MgSc2Au4In (R-3m)

The starting structure is a calculated one from the Alexandria database (agm004803774).

How was it computed?
The geometry is from r2SCAN (our DFT code, 500 eV cutoff) under symmetry constraints. Values from PBEsol (our DFT code) and the machine-learned potential PET-OMAD-S follow a separate relaxation.

Computing times, on virtual CPUs of a shared AMD EPYC server
Method | k-points | One run
r2SCAN (our DFT code) | 9×9×9 | 1.8 min on 1 CPU
r2SCAN (VASP) | 9×9×9 | not given
PBEsol (our DFT code) | 9×9×9 | 67 s on 1 CPU
r2SCAN+SOC (our DFT code) | 9×9×9 | 2.1 min on 2 CPUs
HSE06 (our DFT code) | 9×9×9 | 68 s on 16 CPUs
PET-OMAD-S | n/a | under 1 s on 1 CPU
One run is the wall time to compute the 8-atom cell from scratch, at fixed geometry with those k-points, plus any analysis of its bands, orbitals and charges, which differs between methods.

The density of states is a broadened average over interpolated bands, and can be 20% or more from the value at the Fermi level itself.

Where are the atoms?
The crystal is trigonal (R-3m). Its primitive cell in fractional coordinates:
a, b, c = 4.726, 4.726, 8.226 Å; α, β, γ = 90°, 106.69°, 60°
Mg 0 0 0
Sc 0.5037 0.2481 0.2556
Sc 0.4963 0.7519 0.7444
In 0 0.5 0.5
Au 0.7606 0.1197 0.6408
Au 0.2394 0.8803 0.3592
Au 0.2595 0.3703 0.8892
Au 0.7405 0.6297 0.1108

What is known of its stability?
At 0 K, PBEsol finds no imaginary vibration at the zone centre.

What does the calculation predict?
Formation energy (eV/atom): r2SCAN gives −0.753, PBEsol gives −0.723, PET-OMAD-S gives −0.722
Volume per atom (Å³): r2SCAN gives 18.76, PBEsol gives 18.35, PET-OMAD-S gives 18.30
Bulk modulus (GPa): PBEsol gives 114, PET-OMAD-S gives 105
Density of states at E_F (states/eV per atom): r2SCAN gives 0.44, PBEsol gives 0.47
Shear modulus (GPa): PBEsol gives 35, PET-OMAD-S gives 35
Debye temperature from elasticity (K): PBEsol gives 221, PET-OMAD-S gives 220
Highest phonon at Γ (cm⁻¹): PBEsol gives 263, PET-OMAD-S gives 259

It has no band gap in r2SCAN. It has none in HSE06 either.